Cubic La2ScGaO6 from first principles

La2ScGaO6 was built from La2TiAlO6 (Fm-3m; itself made from LaAlO3 by substitution) by replacing Ti by Sc, then replacing Al by Ga.

Method
PBEsol: plane-wave DFT (Quantum ESPRESSO), gave the structure
B3LYP: hybrid DFT (VASP), at the PBEsol geometry
SevenNet-l3i5: machine-learned potential, relaxed for itself
r2SCAN: meta-GGA DFT (VASP), at the PBEsol geometry

Computing times, on virtual CPUs of a shared server
Method | k-points | One run
PBEsol (Quantum ESPRESSO) | 6×6×6 | 3.7 min on 2 CPUs
r2SCAN (VASP) | 6×6×6 | not given
B3LYP (VASP) | 3×3×3 | not given
SevenNet-l3i5 | n/a | 1.6 s on 1 CPU
One run is the wall time to compute the 10-atom cell from scratch, at fixed geometry with those k-points, plus any analysis of its bands, orbitals and charges, which differs between methods.

A machine-learned potential finds that this structure, once disturbed, distorts and gains at least 117 meV per atom. The B3LYP k-mesh misses a band edge, which was reached by a step of 0.25 eV along the PBEsol bands.

Structure
The crystal is cubic (Fm-3m). Its primitive cell in extended XYZ format, in Å:
10
Lattice="0 3.9413 3.9413 3.9413 0 3.9413 3.9413 3.9413 0" pbc="T T T"
O 3.941 1.93 3.941
O 3.941 3.941 1.93
O 1.93 3.941 3.941
O 3.941 5.953 3.941
O 3.941 3.941 5.953
O 5.953 3.941 3.941
Ga 0 0 0
Sc 3.941 3.941 3.941
La 1.971 1.971 1.971
La 5.912 5.912 5.912

Sc has 6 O at 2.01 Å; Ga has 6 O at 1.93 Å.

Properties
Property | Method and value
Band gap (eV) | PBEsol gives 3.05, B3LYP gives 4.98, r2SCAN gives 3.59
Formation energy (eV/atom) | PBEsol gives −3.103, SevenNet-l3i5 gives −2.995
Volume per atom (Å³) | PBEsol gives 12.24, SevenNet-l3i5 gives 12.68
Bulk modulus (GPa) | SevenNet-l3i5 gives 164

In PBEsol the gap is indirect; the valence edge is mainly O p; the conduction edge is mainly La d.

Stability
At 0 K, SevenNet-l3i5 finds it unstable, with imaginary vibration at the zone centre (down to 235i cm⁻¹).